Trigonal Zr3Ti2S7Se3 from first principles

Zr3Ti2S7Se3 was derived from Sn3Pt2S7Se3 (P3m1; itself made from SnS2 by substitution) by replacing Sn by Zr, then replacing Pt by Ti.

The geometry is from r2SCAN+D3(BJ) (VASP, 450 eV cutoff) under symmetry constraints. Single-point runs followed with the hybrid HSE06+D3(BJ) (VASP). Values from rev-vdW-DF2 (Quantum ESPRESSO) follow a separate relaxation.

Computing times, on virtual CPUs of a shared Intel Xeon server
Method | k-points | One run
r2SCAN+D3(BJ) (VASP) | 9×9×1 | not given
r2SCAN+D3(BJ) (GPAW) | 9×9×1 | 3.2 min on 6 CPUs
rev-vdW-DF2 (Quantum ESPRESSO) | 9×9×1 | not given
HSE06+D3(BJ) (VASP) | 5×5×1 | not given
One run is the wall time to compute the 15-atom cell from scratch, at fixed geometry with those k-points, plus any analysis of its bands, orbitals and charges, which differs between methods.

The formation energy's elemental references include the S8 molecule. The density of states is a broadened average over interpolated bands, and can be 20% or more from the value at the Fermi level itself. A review of the runs doubts the band gap from r2SCAN+D3(BJ) (VASP), as the smearing may have much effect on the result.

The crystal is trigonal (P3m1). Its primitive cell in fractional coordinates:
a, b, c = 3.609, 3.609, 29.354 Å; α, β, γ = 90°, 90°, 120°
S 0.3333 0.6667 0.0466
S 0.6667 0.3333 0.3599
S 0.3333 0.6667 0.4499
S 0.6667 0.3333 0.5493
S 0.3333 0.6667 0.6494
S 0.6667 0.3333 0.749
S 0.6667 0.3333 0.9464
Se 0.6667 0.3333 0.1478
Se 0.3333 0.6667 0.2599
Se 0.3333 0.6667 0.8446
Zr 0 0 0.9965
Zr 0 0 0.2039
Zr 0 0 0.5993
Ti 0 0 0.405
Ti 0 0 0.7922

Method | Band gap (eV) | Formation energy (eV/atom) | Volume per atom (Å³) | Density of states within 0.4 eV of E_F (states/eV per atom)
r2SCAN+D3(BJ) | 0.06 | −1.634 | 22.07 | n/a
HSE06+D3(BJ) | 0.35 | n/a | n/a | n/a
rev-vdW-DF2 | 0.00 | −1.491 | 21.87 | 0.27

The r2SCAN+D3(BJ) gap is so narrow that the bands may be crossed or inverted. The tight-binding model GFN1-xTB has no result, as it relaxes the crystal to another structure.